Relaxed structures: NbWPd2Si2

Films of NbWPd2Si2 with (010) faces were cut to different thicknesses. Each has the bulk's composition, and bare surfaces. Indices refer to the conventional cell of the ordered crystal (P21/m). The in-plane lattice was held at the bulk's, and all atoms relaxed.

NbWPd2Si2 (P21/m), relaxed in PBEsol:
{"group": "P2_1/m", "cell": {"a": 6.39, "b": 3.684, "c": 7.406, "beta": 90.83}, "sites": [["Nb", "2e", 0.0255, 0.25, 0.3391], ["Pd", "2e", 0.1498, 0.25, 0.9341], ["Pd", "2e", 0.3521, 0.75, 0.4351], ["Si", "2e", 0.23, 0.75, 0.1329], ["Si", "2e", 0.2779, 0.25, 0.635], ["W", "2e", 0.4745, 0.75, 0.8564]]}

The (010) surface of NbWPd2Si2 (P21/m), 3.7 Å film, relaxed in r2SCAN:
12
Lattice="7.4544 -0.0037 0 -0.0971 6.4497 0 0 0 14.8432" pbc="T T F"
Pd 3.718 2.359 6.137
Pd 0.431 5.38 6.153
Si 7.376 1.371 6.318
Si 3.027 4.68 6.437
W 6.029 3.383 7.246
Nb 5.229 5.94 7.201
Nb 2.129 0.506 7.642
W 1.328 3.063 7.597
Si 4.33 1.766 8.406
Si -0.019 5.075 8.525
Pd 6.926 1.066 8.69
Pd 3.639 4.087 8.707

The (010) surface of NbWPd2Si2 (P21/m), 3.7 Å film, relaxed in PBEsol:
12
Lattice="7.405 0.0001 0 -0.0932 6.3862 0 0 0 14.8432" pbc="T T F"
Pd 3.715 2.286 6.152
Pd 0.425 5.301 6.153
Si 7.318 1.348 6.322
Si 3.026 4.611 6.401
W 5.97 3.375 7.245
Nb 5.179 5.925 7.226
Nb 2.133 0.461 7.617
W 1.342 3.011 7.598
Si 4.286 1.775 8.442
Si -0.006 5.038 8.521
Pd 6.887 1.086 8.691
Pd 3.597 4.101 8.691

The (010) surface of NbWPd2Si2 (P21/m), 5.5 Å film, relaxed in r2SCAN:
18
Lattice="7.4544 -0.0037 0 -0.0971 6.4497 0 0 0 16.6864" pbc="T T F"
Si 0.869 1.514 6.306
Si 2.72 4.711 6.399
Pd 3.137 2.272 6.501
Pd 0.46 5.457 6.501
Nb 4.766 6.32 6.749
W 6.416 3.029 6.901
Nb 2.542 0.119 8.343
Pd 7.143 0.844 8.343
Si 4.717 1.86 8.343
W 1.025 3.291 8.343
Pd 4.03 4.129 8.343
Si 6.358 5.061 8.343
W 6.416 3.029 9.786
Nb 4.766 6.32 9.937
Pd 3.137 2.272 10.186
Pd 0.46 5.457 10.186
Si 2.72 4.711 10.288
Si 0.869 1.514 10.38

The (010) surface of NbWPd2Si2 (P21/m), 5.5 Å film, relaxed in PBEsol:
18
Lattice="7.405 0.0001 0 -0.0932 6.3862 0 0 0 16.6864" pbc="T T F"
Si 0.871 1.485 6.303
Si 2.708 4.688 6.393
Pd 3.129 2.26 6.501
Pd 0.444 5.393 6.503
Nb 4.786 6.257 6.723
W 6.344 2.997 6.894
Nb 2.502 0.134 8.343
Pd 7.098 0.845 8.343
Si 4.664 1.819 8.343
W 1.029 3.262 8.343
Pd 3.995 4.108 8.343
Si 6.314 5.005 8.343
W 6.344 2.997 9.792
Nb 4.786 6.257 9.963
Pd 3.129 2.26 10.185
Pd 0.444 5.393 10.184
Si 2.708 4.688 10.293
Si 0.871 1.485 10.383

The (010) surface of NbWPd2Si2 (P21/m), 7.4 Å film, relaxed in r2SCAN:
24
Lattice="7.4544 -0.0037 0 -0.0971 6.4497 0 0 0 18.5296" pbc="T T F"
Si 0.837 1.541 6.354
Si 2.668 4.661 6.461
Pd 0.449 5.581 6.459
Pd 3.113 2.319 6.558
Nb 4.704 6.281 6.688
W 6.392 3.085 6.897
Nb 2.535 0.133 8.293
Si 4.734 1.826 8.287
W 1.018 3.406 8.277
Si 6.369 5.078 8.265
Pd 7.024 0.956 8.426
Pd 4.123 4.208 8.444
Pd 3.235 2.238 10.086
Pd 0.333 5.49 10.104
Si 2.624 4.62 10.243
Nb 4.822 6.313 10.236
Si 0.989 1.368 10.265
W 6.339 3.04 10.252
W 0.966 3.361 11.633
Nb 2.653 0.165 11.841
Pd 4.244 4.127 11.971
Pd 6.908 0.865 12.07
Si 4.69 1.785 12.069
Si 6.52 4.905 12.175

The (010) surface of NbWPd2Si2 (P21/m), 7.4 Å film, relaxed in PBEsol:
24
Lattice="7.405 0.0001 0 -0.0932 6.3862 0 0 0 18.5296" pbc="T T F"
Si 0.837 1.52 6.348
Si 2.656 4.636 6.443
Pd 3.113 2.299 6.548
Pd 0.427 5.508 6.472
Nb 4.722 6.223 6.677
W 6.325 3.062 6.879
Nb 2.506 0.148 8.286
Si 4.697 1.797 8.297
W 1.023 3.37 8.276
Si 6.318 5.019 8.293
Pd 6.98 0.955 8.419
Pd 4.076 4.17 8.428
Pd 3.236 2.216 10.102
Pd 0.332 5.431 10.111
Si 0.994 1.367 10.237
Si 2.615 4.59 10.232
Nb 4.806 6.238 10.244
W 6.289 3.017 10.254
W 0.987 3.324 11.65
Nb 2.59 0.164 11.853
Pd 4.199 4.088 11.981
Pd 6.885 0.879 12.057
Si 4.655 1.751 12.087
Si 6.474 4.867 12.182
